Crystal record: AgCuIn2 (P-3m1)

This crystal was modelled from AgCuSn2 (P-3m1; itself made from NiAuSn2 by substitution) by replacing Sn by In.

Method
Structure relaxed by PBEsol in a DFT program. Relaxed separately: the machine-learned potential PET-OMat-S.

Computing times, on virtual CPUs of a shared Intel Xeon (Granite Rapids) server
Method | k-points | Work | Runs | Total CPU time
PBEsol | 11×11×7 | 5 cells of 4 atoms, relaxed, some with phonons, elastic constants, plasma energy and resistivity | 131 | 22 h
PET-OMat-S | n/a | 5 cells of 4 atoms, relaxed, some with phonons and elastic constants | 97 | 0.4 min
This crystal was computed as one of a series. A total includes any relaxation, mostly from another method's geometry, and further runs for band edges, spin states, other properties or references, whose cells and meshes can differ.

The plasma energy is the unscreened one, from the bands' slopes on the Fermi surface, which was sampled on a fine grid of its own, and not on the k-mesh. It is not the plasmon's energy, which is shifted by transitions between bands. Among metals that have been measured, Drude fits to optical data mostly come within 10% of such values for simple and noble metals. They are up to about 40% lower for transition metals and their compounds, and lower still for strongly correlated ones. The mean over directions is a root mean square. The resistivity is only the part that phonons cause in a perfect, ordered crystal, by the Boltzmann equation with harmonic phonons and no thermal expansion. In tests, half of 39 compounds measured 1.2 to 2 times PBEsol's, in part from their defects. A third measured more, carbides often several times as much, and a few somewhat less. The mean over directions is the inverse of the mean conductivity, and is near a polycrystal's value.

Structure
The crystal is trigonal, P-3m1 (No. 164), with a = 4.196 Å, c = 5.280 Å. Its sites are Cu 1a (0, 0, 0); Ag 1b (0, 0, 1/2); In 2d (1/3, 2/3, 0.219).

Properties
Property | PBEsol | PET-OMat-S
Formation energy (eV/atom) | 0.034 | 0.031
Volume per atom (Å³) | 20.13 | 21.57
Resistivity from phonons at 300 K (mean over directions), in μΩ cm | 8.3 | n/a
Drude plasma energy (mean over directions), in eV | 8.38 | n/a

It has no band gap in PBEsol.

Stability
At 0 K, PBEsol finds no imaginary vibration in a supercell of 72 atoms, though PET-OMat-S finds almost no stiffness against one strain. In PBEsol it is unstable against its elements.